Relaxed structures: As4Te3

In As4Te3 at 1.5 GPa, every As atom was replaced by P, Sb or Bi. Each began in the structure of As4Te3, and the atoms and the lattice relaxed at 1.5 GPa within its symmetry.

As4Te3 (R-3m), at 1.5 GPa, relaxed in r2SCAN+D4 (our DFT code):
{"group": "R-3m", "cell": {"a": 3.971, "c": 38.386}, "sites": [["As", "6c", 0, 0, 0.1508], ["As", "6c", 0, 0, 0.2848], ["Te", "3a", 0, 0, 0], ["Te", "6c", 0, 0, 0.4237]]}

P4Te3 (R-3m), at 1.5 GPa, relaxed in r2SCAN+D3(BJ) (our DFT code):
{"group": "R-3m", "cell": {"a": 3.793, "c": 36.182}, "sites": [["P", "6c", 0, 0, 0.1523], ["P", "6c", 0, 0, 0.2833], ["Te", "3a", 0, 0, 0], ["Te", "6c", 0, 0, 0.427]]}

P4Te3 (R-3m), at 1.5 GPa, relaxed in rVV10 (our DFT code):
{"group": "R-3m", "cell": {"a": 3.872, "c": 37.894}, "sites": [["P", "6c", 0, 0, 0.1529], ["P", "6c", 0, 0, 0.2841], ["Te", "3a", 0, 0, 0], ["Te", "6c", 0, 0, 0.4245]]}

P4Te3 (R-3m), at 1.5 GPa, relaxed in r2SCAN+D4 (our DFT code):
{"group": "R-3m", "cell": {"a": 3.799, "c": 36.363}, "sites": [["P", "6c", 0, 0, 0.1524], ["P", "6c", 0, 0, 0.2834], ["Te", "3a", 0, 0, 0], ["Te", "6c", 0, 0, 0.4266]]}

P4Te3 (R-3m), at 1.5 GPa, relaxed in HSE06+D3(BJ) (our DFT code):
{"group": "R-3m", "cell": {"a": 3.718, "c": 35.481}, "sites": [["P", "6c", 0, 0, 0.152], ["P", "6c", 0, 0, 0.283], ["Te", "3a", 0, 0, 0], ["Te", "6c", 0, 0, 0.4279]]}

Sb4Te3 (R-3m), at 1.5 GPa, relaxed in r2SCAN+D3(BJ) (our DFT code):
{"group": "R-3m", "cell": {"a": 4.273, "c": 40.875}, "sites": [["Sb", "6c", 0, 0, 0.148], ["Sb", "6c", 0, 0, 0.2859], ["Te", "3a", 0, 0, 0], ["Te", "6c", 0, 0, 0.4222]]}

Sb4Te3 (R-3m), at 1.5 GPa, relaxed in rVV10 (our DFT code):
{"group": "R-3m", "cell": {"a": 4.369, "c": 41.397}, "sites": [["Sb", "6c", 0, 0, 0.148], ["Sb", "6c", 0, 0, 0.2855], ["Te", "3a", 0, 0, 0], ["Te", "6c", 0, 0, 0.4225]]}

Sb4Te3 (R-3m), at 1.5 GPa, relaxed in r2SCAN+D4 (our DFT code):
{"group": "R-3m", "cell": {"a": 4.279, "c": 41.054}, "sites": [["Sb", "6c", 0, 0, 0.1481], ["Sb", "6c", 0, 0, 0.286], ["Te", "3a", 0, 0, 0], ["Te", "6c", 0, 0, 0.4219]]}

Sb4Te3 (R-3m), at 1.5 GPa, relaxed in HSE06+D3(BJ) (our DFT code):
{"group": "R-3m", "cell": {"a": 4.201, "c": 39.838}, "sites": [["Sb", "6c", 0, 0, 0.1475], ["Sb", "6c", 0, 0, 0.2853], ["Te", "3a", 0, 0, 0], ["Te", "6c", 0, 0, 0.4236]]}

Bi4Te3 (R-3m), at 1.5 GPa, relaxed in r2SCAN+D3(BJ) (our DFT code):
{"group": "R-3m", "cell": {"a": 4.409, "c": 41.806}, "sites": [["Bi", "6c", 0, 0, 0.147], ["Bi", "6c", 0, 0, 0.2859], ["Te", "3a", 0, 0, 0], ["Te", "6c", 0, 0, 0.4213]]}

Bi4Te3 (R-3m), at 1.5 GPa, relaxed in rVV10 (our DFT code):
{"group": "R-3m", "cell": {"a": 4.5, "c": 41.981}, "sites": [["Bi", "6c", 0, 0, 0.1467], ["Bi", "6c", 0, 0, 0.2855], ["Te", "3a", 0, 0, 0], ["Te", "6c", 0, 0, 0.4222]]}

Bi4Te3 (R-3m), at 1.5 GPa, relaxed in r2SCAN+D4 (our DFT code):
{"group": "R-3m", "cell": {"a": 4.416, "c": 42.003}, "sites": [["Bi", "6c", 0, 0, 0.1471], ["Bi", "6c", 0, 0, 0.286], ["Te", "3a", 0, 0, 0], ["Te", "6c", 0, 0, 0.421]]}

Bi4Te3 (R-3m), at 1.5 GPa, relaxed in HSE06+D3(BJ) (our DFT code):
{"group": "R-3m", "cell": {"a": 4.336, "c": 40.701}, "sites": [["Bi", "6c", 0, 0, 0.1464], ["Bi", "6c", 0, 0, 0.2854], ["Te", "3a", 0, 0, 0], ["Te", "6c", 0, 0, 0.4228]]}

Bi4Te3 (R-3m), at 1.5 GPa, relaxed in LDA (CP2K):
{"group": "R-3m", "cell": {"a": 4.381, "c": 40.772}, "sites": [["Bi", "6c", 0, 0, 0.1467], ["Bi", "6c", 0, 0, 0.2855], ["Te", "3a", 0, 0, 0], ["Te", "6c", 0, 0, 0.423]]}
